Computed properties of Co5Au (Cmmm)

Co5Au was derived from Pd5Au (Cmmm) by replacing Pd by Co.

Method
r2SCAN: meta-GGA DFT (VASP), gave the structure
PBEsol: plane-wave DFT (VASP), relaxed for itself
MACE-MPA-0: machine-learned potential, relaxed for itself
mBEEF: meta-GGA DFT (VASP), at the r2SCAN geometry

Computing times, on virtual CPUs of a shared AMD EPYC server
Method | k-points | One run
r2SCAN (VASP) | 10×10×9 | not given
PBEsol (VASP) | 10×10×9 | not given
mBEEF (VASP) | 10×10×9 | not given
MACE-MPA-0 | n/a | under 1 s on 1 CPU
PBEsol+DMFT (w2dynamics) | 10×10×10 | 15 min on 8 CPUs
One run is the wall time to compute the 6-atom cell from scratch, at fixed geometry with those k-points, plus any analysis of its bands, orbitals and charges, which differs between methods. DMFT's k-points and times are for primitive cells, which can have fewer atoms, and one run covers its bands and all the iterations of its loop.

r2SCAN tends to overstate a metal's moments. mBEEF is a meta-GGA that was fitted to molecules, solids and adsorption together. The density of states is a broadened average over interpolated bands, and can be 20% or more from the value at the Fermi level itself. Bulk Co5Au was computed with parallel spins. At its relaxed geometry under PBEsol, the lower of two antiparallel starts ends about 80 meV per magnetic atom higher, and no other order was tried.

Properties
Property | r2SCAN | PBEsol | MACE-MPA-0 | mBEEF
Formation energy (eV/atom) | 0.084 | 0.116 | 0.131 | n/a
Spin moment per atom (μB) | 1.54 | 1.36 | n/a | 1.52
Volume per atom (Å³) | 11.99 | 11.50 | 12.16 | n/a
Bulk modulus (GPa) | n/a | n/a | 180 | n/a
Density of states at E_F (states/eV per atom) | 0.70 | 1.06 | n/a | 0.80

It has no band gap in r2SCAN, and the states at the Fermi level are mainly Co d. Dynamical mean-field theory (PBEsol+DMFT in w2dynamics; U = 7.3 eV and J = 0.88 eV on Co d) describes the paramagnet at 600 K. Such results depend on U and J. The paramagnet is a metal whose quasiparticles are damped, so its mass enhancement is rough. It has a mass enhancement of 3.4 and unscreened d moments of up to 1.4 μB.

Stability
At 0 K, MACE-MPA-0 finds no imaginary vibration in a supercell of 48 atoms. In r2SCAN it is unstable against its elements.

Structure
The crystal is orthorhombic, Cmmm (No. 65), with a = 3.694 Å, b = 10.517 Å, c = 3.703 Å. Its sites are Co 2a (0, 0, 0), 4i (0, 0.3246, 0), 4j (0, 0.1760, 1/2); Au 2c (0, 1/2, 1/2).